Relaxed structures: TiNb2MoN4

In TiNb2MoN4, one Mo atom in 4 was replaced by Sb or Bi. All runs used one cell of 32 atoms, in which the atoms and the lattice relaxed.

TiNb2MoN4 (P-6m2), relaxed in r2SCAN (VASP):
{"group": "P-6m2", "cell": {"a": 2.893, "c": 11.423}, "sites": [["Mo", "1a", 0, 0, 0], ["N", "2h", "1/3", "2/3", 0.1178], ["N", "2i", "2/3", "1/3", 0.3811], ["Nb", "2g", 0, 0, 0.254], ["Ti", "1b", 0, 0, 0.5]]}

Sb substituting for Mo in TiNb2MoN4 (P-6m2), 1 in 4, relaxed in r2SCAN (VASP):
{"group": "P-6m2", "cell": {"a": 5.849, "c": 11.427}, "sites": [["Mo", "3j", 0.0014, 0.5007, 0], ["N", "2h", "1/3", "2/3", 0.3778], ["N", "2i", "2/3", "1/3", 0.1151], ["N", "6n", 0.1721, 0.3441, 0.1289], ["N", "6n", 0.3325, 0.1663, 0.3822], ["Nb", "2g", 0, 0, 0.2578], ["Nb", "6n", 0.505, 0.0099, 0.2545], ["Sb", "1a", 0, 0, 0], ["Ti", "1b", 0, 0, 0.5], ["Ti", "3k", 0.0019, 0.501, 0.5]]}

Sb substituting for Mo in TiNb2MoN4 (P-6m2), 1 in 4, relaxed in PBE (VASP):
{"group": "P-6m2", "cell": {"a": 5.867, "c": 11.459}, "sites": [["Mo", "3j", 0.0017, 0.5008, 0], ["N", "2h", "1/3", "2/3", 0.3782], ["N", "2i", "2/3", "1/3", 0.1157], ["N", "6n", 0.173, 0.346, 0.1296], ["N", "6n", 0.3326, 0.1663, 0.3817], ["Nb", "2g", 0, 0, 0.2577], ["Nb", "6n", 0.5032, 0.0064, 0.2547], ["Sb", "1a", 0, 0, 0], ["Ti", "1b", 0, 0, 0.5], ["Ti", "3k", 0.0007, 0.5004, 0.5]]}

Bi substituting for Mo in TiNb2MoN4 (P-6m2), 1 in 4, relaxed in r2SCAN (VASP):
{"group": "P-6m2", "cell": {"a": 5.891, "c": 11.455}, "sites": [["Bi", "1a", 0, 0, 0], ["Mo", "3j", 0.0037, 0.5018, 0], ["N", "2h", "1/3", "2/3", 0.3772], ["N", "2i", "2/3", "1/3", 0.1146], ["N", "6n", 0.1766, 0.3533, 0.1364], ["N", "6n", 0.3313, 0.1656, 0.3829], ["Nb", "2g", 0, 0, 0.2585], ["Nb", "6n", 0.5059, 0.0118, 0.2555], ["Ti", "1b", 0, 0, 0.5], ["Ti", "3k", 0.0026, 0.5013, 0.5]]}

Bi substituting for Mo in TiNb2MoN4 (P-6m2), 1 in 4, relaxed in PBE (VASP):
{"group": "P-6m2", "cell": {"a": 5.903, "c": 11.492}, "sites": [["Bi", "1a", 0, 0, 0], ["Mo", "3j", 0.0032, 0.5016, 0], ["N", "2h", "1/3", "2/3", 0.378], ["N", "2i", "2/3", "1/3", 0.1153], ["N", "6n", 0.1771, 0.3542, 0.1356], ["N", "6n", 0.3319, 0.166, 0.3824], ["Nb", "2g", 0, 0, 0.2586], ["Nb", "6n", 0.5035, 0.0071, 0.2558], ["Ti", "1b", 0, 0, 0.5], ["Ti", "3k", 0.0009, 0.5005, 0.5]]}
